Relaxed structures: Ta5Mo4Co

Films of Ta5Mo4Co with (110) faces were cut to different thicknesses. Each has the bulk's composition, and bare surfaces. The in-plane lattice was held at the bulk's, and all atoms relaxed.

Ta5Mo4Co (P4/mmm), relaxed in PBEsol:
{"group": "P4/mmm", "cell": {"a": 3.182, "c": 15.658}, "sites": [["Co", "1d", 0.5, 0.5, 0.5], ["Mo", "2h", 0.5, 0.5, 0.1021], ["Mo", "2h", 0.5, 0.5, 0.3078], ["Ta", "1a", 0, 0, 0], ["Ta", "2g", 0, 0, 0.205], ["Ta", "2g", 0, 0, 0.406]]}

The (110) surface of Ta5Mo4Co (P4/mmm), 4.5 Å film, relaxed in r2SCAN:
20
Lattice="15.788 0 0 0 4.5243 0 0 0 15.2501" pbc="T T F"
Mo 1.585 0 6.562
Mo 4.792 0 6.571
Mo 10.996 0 6.571
Mo 14.203 0 6.562
Ta 0 2.262 6.58
Ta 3.218 2.262 6.582
Ta 6.362 2.262 6.607
Ta 9.426 2.262 6.607
Ta 12.57 2.262 6.582
Co 7.894 0 6.784
Co 7.894 2.262 8.466
Ta 6.362 0 8.643
Ta 9.426 0 8.643
Ta 0 0 8.67
Ta 3.218 0 8.669
Ta 12.57 0 8.669
Mo 1.585 2.262 8.688
Mo 4.792 2.262 8.679
Mo 10.996 2.262 8.679
Mo 14.203 2.262 8.688

The (110) surface of Ta5Mo4Co (P4/mmm), 4.5 Å film, relaxed in PBEsol:
20
Lattice="15.6576 0 0 0 4.5002 0 0 0 15.2501" pbc="T T F"
Mo 1.571 0 6.583
Mo 4.75 0 6.584
Mo 10.907 0 6.584
Mo 14.086 0 6.583
Ta 0 2.25 6.578
Ta 3.192 2.25 6.578
Ta 6.311 2.25 6.606
Ta 9.346 2.25 6.606
Ta 12.465 2.25 6.578
Co 7.829 0 6.778
Co 7.829 2.25 8.472
Ta 6.311 0 8.644
Ta 9.346 0 8.644
Ta 0 0 8.672
Ta 3.192 0 8.672
Ta 12.465 0 8.672
Mo 1.571 2.25 8.667
Mo 4.75 2.25 8.666
Mo 10.907 2.25 8.666
Mo 14.086 2.25 8.667

The (110) surface of Ta5Mo4Co (P4/mmm), 6.8 Å film, spin-polarized, relaxed in r2SCAN:
30
Lattice="15.788 0 0 0 4.5243 0 0 0 17.5001" pbc="T T F"
Mo 1.565 0 6.471
Mo 4.765 0 6.503
Mo 11.023 0 6.503
Mo 14.223 0 6.471
Ta 0 2.262 6.515
Ta 3.179 2.262 6.536
Ta 12.609 2.262 6.536
Ta 6.347 2.262 6.576
Ta 9.441 2.262 6.576
Co 7.894 0 6.755
Ta 0 0 8.75
Ta 3.207 0 8.75
Ta 6.362 0 8.75
Ta 9.426 0 8.75
Ta 12.581 0 8.75
Mo 1.601 2.262 8.75
Mo 4.817 2.262 8.75
Co 7.894 2.262 8.75
Mo 10.971 2.262 8.75
Mo 14.187 2.262 8.75
Co 7.894 0 10.745
Ta 6.347 2.262 10.924
Ta 9.441 2.262 10.924
Mo 1.565 0 11.029
Mo 4.765 0 10.997
Mo 11.023 0 10.997
Mo 14.223 0 11.029
Ta 0 2.262 10.985
Ta 3.179 2.262 10.964
Ta 12.609 2.262 10.964

The (110) surface of Ta5Mo4Co (P4/mmm), 6.8 Å film, spin-polarized, relaxed in PBEsol:
30
Lattice="15.6576 0 0 0 4.5002 0 0 0 17.5001" pbc="T T F"
Mo 1.558 0 6.503
Mo 4.726 0 6.536
Mo 10.931 0 6.536
Mo 14.1 0 6.503
Ta 0 2.25 6.522
Ta 3.163 2.25 6.547
Ta 12.494 2.25 6.547
Ta 6.311 2.25 6.588
Ta 9.347 2.25 6.588
Co 7.829 0 6.803
Ta 0 0 8.75
Ta 3.186 0 8.75
Ta 6.337 0 8.75
Ta 9.321 0 8.75
Ta 12.471 0 8.75
Mo 1.589 2.25 8.75
Mo 4.801 2.25 8.75
Co 7.829 2.25 8.75
Mo 10.857 2.25 8.75
Mo 14.068 2.25 8.75
Co 7.829 0 10.697
Ta 6.311 2.25 10.912
Ta 9.347 2.25 10.912
Mo 1.558 0 10.997
Mo 4.726 0 10.964
Mo 10.931 0 10.964
Mo 14.1 0 10.997
Ta 0 2.25 10.978
Ta 3.163 2.25 10.953
Ta 12.494 2.25 10.953

The (110) surface of Ta5Mo4Co (P4/mmm), 9.0 Å film, relaxed in r2SCAN:
40
Lattice="15.788 0 0 0 4.5243 0 0 0 19.7502" pbc="T T F"
Mo 1.582 0 6.464
Mo 4.794 0 6.512
Mo 10.994 0 6.512
Mo 14.206 0 6.464
Ta 0 2.262 6.534
Ta 3.218 2.262 6.542
Ta 12.57 2.262 6.542
Ta 6.359 2.262 6.617
Ta 9.429 2.262 6.617
Co 7.894 0 6.814
Ta 0 0 8.727
Ta 3.209 0 8.719
Ta 6.396 0 8.741
Ta 9.392 0 8.741
Ta 12.579 0 8.719
Mo 1.604 2.262 8.727
Mo 4.836 2.262 8.744
Mo 10.952 2.262 8.744
Mo 14.184 2.262 8.727
Co 7.894 2.262 8.828
Co 7.894 0 10.922
Mo 1.604 0 11.023
Mo 4.836 0 11.007
Mo 10.952 0 11.007
Mo 14.184 0 11.023
Ta 0 2.262 11.024
Ta 3.209 2.262 11.032
Ta 6.396 2.262 11.009
Ta 9.392 2.262 11.009
Ta 12.579 2.262 11.032
Co 7.894 2.262 12.936
Ta 6.359 0 13.133
Ta 9.429 0 13.133
Ta 0 0 13.216
Ta 3.218 0 13.208
Ta 12.57 0 13.208
Mo 4.794 2.262 13.238
Mo 10.994 2.262 13.238
Mo 1.582 2.262 13.286
Mo 14.206 2.262 13.286

The (110) surface of Ta5Mo4Co (P4/mmm), 9.0 Å film, relaxed in PBEsol:
40
Lattice="15.6576 0 0 0 4.5002 0 0 0 19.7502" pbc="T T F"
Mo 1.569 0 6.497
Mo 4.753 0 6.538
Mo 10.904 0 6.538
Mo 14.089 0 6.497
Ta 0 2.25 6.546
Ta 3.195 2.25 6.557
Ta 6.312 2.25 6.63
Ta 9.346 2.25 6.63
Ta 12.463 2.25 6.557
Co 7.829 0 6.804
Ta 0 0 8.733
Ta 3.182 0 8.727
Ta 6.347 0 8.745
Ta 9.31 0 8.745
Ta 12.476 0 8.727
Mo 1.59 2.25 8.734
Mo 14.067 2.25 8.734
Mo 4.794 2.25 8.752
Co 7.829 2.25 8.841
Mo 10.863 2.25 8.752
Co 7.829 0 10.909
Mo 1.59 0 11.016
Mo 4.794 0 10.999
Mo 10.863 0 10.999
Mo 14.067 0 11.016
Ta 0 2.25 11.017
Ta 3.182 2.25 11.023
Ta 6.347 2.25 11.006
Ta 9.31 2.25 11.006
Ta 12.476 2.25 11.023
Co 7.829 2.25 12.946
Ta 6.312 0 13.12
Ta 9.346 0 13.12
Ta 0 0 13.204
Ta 3.195 0 13.193
Ta 12.463 0 13.193
Mo 4.753 2.25 13.213
Mo 10.904 2.25 13.213
Mo 1.569 2.25 13.253
Mo 14.089 2.25 13.253
